Relaxed structures: Co3Cu3Sn2

Biaxial strain was applied to Co3Cu3Sn2 in the (001) plane. Positive strain is tensile. Indices refer to the conventional cell of the ordered crystal (Amm2). On the hexagonal axes of the simpler crystal in which Co and Cu aren't told apart, (001) is of the type {10-10}. The atoms and the rest of the lattice relaxed, so that the only stress is the imposed one.

Co3Cu3Sn2 (Amm2), -1.5% biaxial strain in the (001) plane, spin-polarized, relaxed in PBEsol (VASP):
{"group": "Amm2", "cell": {"a": 4.162, "b": 5.259, "c": 9.304}, "sites": [["Co", "2b", 0.5, 0, 0.8397], ["Co", "4d", 0, 0.2372, 0.919], ["Cu", "2a", 0, 0, 0.1579], ["Cu", "4e", 0.5, 0.2325, 0.0786], ["Sn", "2a", 0, 0, 0.668], ["Sn", "2b", 0.5, 0, 0.3393]]}

Co3Cu3Sn2 (Amm2), -3% biaxial strain in the (001) plane, spin-polarized, relaxed in PBEsol (VASP):
{"group": "Amm2", "cell": {"a": 4.099, "b": 5.179, "c": 9.475}, "sites": [["Co", "2b", 0.5, 0, 0.8406], ["Co", "4d", 0, 0.2381, 0.9208], ["Cu", "2a", 0, 0, 0.1566], ["Cu", "4e", 0.5, 0.2353, 0.0766], ["Sn", "2a", 0, 0, 0.6712], ["Sn", "2b", 0.5, 0, 0.3368]]}

Co3Cu3Sn2 (Amm2), -4.5% biaxial strain in the (001) plane, spin-polarized, relaxed in PBEsol (VASP):
{"group": "Amm2", "cell": {"a": 4.035, "b": 5.099, "c": 9.725}, "sites": [["Co", "2b", 0.5, 0, 0.8439], ["Co", "4d", 0, 0.2418, 0.9233], ["Cu", "2a", 0, 0, 0.1519], ["Cu", "4e", 0.5, 0.2399, 0.074], ["Sn", "2a", 0, 0, 0.6775], ["Sn", "2b", 0.5, 0, 0.332]]}

Co3Cu3Sn2 (Amm2), -4.5% biaxial strain in the (001) plane, other dimensions held, spin-polarized, relaxed in PBEsol (VASP):
{"group": "Amm2", "cell": {"a": 4.035, "b": 5.099, "c": 9.153}, "sites": [["Co", "2b", 0.5, 0, 0.8391], ["Co", "4d", 0, 0.2388, 0.9199], ["Cu", "2a", 0, 0, 0.1587], ["Cu", "4e", 0.5, 0.2351, 0.078], ["Sn", "2a", 0, 0, 0.6692], ["Sn", "2b", 0.5, 0, 0.3373]]}
